Cs2PbSnI5Cl (Pmmm)

Cs2PbSnI5Cl was modelled from Cs2PbSnBr6 (P4/mmm; itself made from CsPbBr3 by substitution) by replacing Br by Cl, then replacing 83.3% of the Cl by I in an ordered pattern.

PBE: plane-wave DFT (GPAW), gave the structure
HSEsol: hybrid DFT (VASP), at the PBE geometry
PET-OMat-S: machine-learned potential, relaxed for itself

Computing times, on virtual CPUs of a shared server
Method | k-points | One run
PBE (GPAW) | 4×4×2 | 4.5 min on 2 CPUs
TPSS (VASP) | 4×4×2 | not given
HSEsol (VASP) | 2×2×1 | not given
PET-OMat-S | n/a | 1 s on 1 CPU
One run is the wall time to compute the 10-atom cell from scratch, at fixed geometry with those k-points, plus any analysis of its bands, orbitals and charges, which differs between methods.

A machine-learned potential finds that this structure, once disturbed, distorts and gains at least 43 meV per atom. Spin-orbit coupling is left out of the properties listed below, though the crystal holds I and Pb. The formation energy's elemental references include the I2 molecule.

The crystal is orthorhombic (Pmmm). Its primitive cell in JSON:
{"lattice_angstrom": [[0.0, -4.3121, 4.3121], [0.0, 4.4952, 4.4952], [-12.7169, 0.0, 0.0]], "species": ["I", "I", "I", "I", "I", "Cl", "Sn", "Cs", "Cs", "Pb"], "fractional": [[0.5, 0.0, 0.0], [0.0, 0.5, 0.0], [0.5, 0.5, 0.7454], [0.5, 0.0, 0.5], [0.5, 0.5, 0.2546], [0.0, 0.5, 0.5], [0.5, 0.5, 0.5], [0.0, 0.0, 0.7367], [0.0, 0.0, 0.2633], [0.5, 0.5, 0.0]]}

Property | Method and value
Band gap (eV) | PBE gives 0.99, HSEsol gives 1.53
Formation energy (eV/atom) | PBE gives −1.148, PET-OMat-S gives −1.168
Volume per atom (Å³) | PBE gives 49.30, PET-OMat-S gives 49.17
Harmonic-mean electron mass (m_e) | PBE gives 0.153
Harmonic-mean hole mass (m_e) | PBE gives 0.11

In PBE the gap is direct; the conduction edge is mainly Sn p and Pb p.

At 0 K, PET-OMat-S finds it unstable, with imaginary vibration at the zone centre (down to 146i cm⁻¹).